Crystal record: GdRuB4 (Pbam)

The starting structure is Materials Project mp-1192291.

VASP relaxed the atoms and the lattice in PBE+U, with PBE PAW potentials (B, Ru_pv, Gd), a 520 eV cutoff, Gaussian smearing of 0.1 eV, U = 6 eV on Gd f and 5×2×8 k-points along the computed cell's own vectors. The spins are collinear and spin–orbit coupling is left out, so no moment has an orbital part. An atom's moment is the part within a sphere round it, so the atoms' moments needn't add up to the cell's. In a test, a search of spin orders like the one below ended with antiparallel spins for three in four known antiferromagnets, and with parallel ones for seven in eight ferromagnets.

Computing times, on virtual CPUs of a shared Intel Xeon server
Method | k-points | Work | Runs | Total CPU time
PBE+U (VASP) | 5×2×8 | 1 cell of 24 atoms, relaxed | 4 | 9.7 h
A total includes any relaxation, mostly from another method's geometry, and further runs for band edges, spin states, other properties or references, whose cells and meshes can differ.

The PBE+U formation energy is against the pure elements, each relaxed by the same method, and has no fitted corrections. In a test on known compounds, such values lay typically 0.05 eV per atom from measured enthalpies, and over 0.18 in one case of ten. It doesn't show whether the crystal is stable against other compounds.

The crystal is orthorhombic, Pbam (No. 55), with a = 5.991 Å, b = 11.600 Å, c = 3.579 Å. These and the sites are of the conventional cell, and the computed one has 24 atoms.

Element | Site | Position | Spin moment in PBE+U (μB)
B | 4h | 0.2862, 0.3151, 1/2 | −0.02
B | 4h | 0.3624, 0.4695, 1/2 | −0.02
B | 4h | 0.3886, 0.0462, 1/2 | −0.01
B | 4h | 0.4758, 0.1908, 1/2 | −0.02
Ru | 4g | 0.1390, 0.4080, 0 | −0.05
Gd | 4g | 0.1280, 0.1500, 0 | 6.86

Property | Method and value
Net spin moment of the 24-atom cell | PBE+U gives 27.97 μB
Formation energy | PBE+U gives −0.581 eV/atom
Volume | PBE+U gives 10.36 Å³ per atom

In PBE+U the state given has parallel spins, and no gap or one of under 0.1 eV. Its spins started with sizes of 7 μB on Gd. The crystal was first relaxed from a start with parallel spins, and two other patterns of signs were then tried at that geometry. The first state is the one given. The nearest other had antiparallel spins that cancel, and lay within 1 meV per atom of Gd of it, above or below. So small a difference leaves the true order open. The relaxation kept the symmetry of the atoms and their starting spins. Any distortions of under 0.02 Å were then averaged out.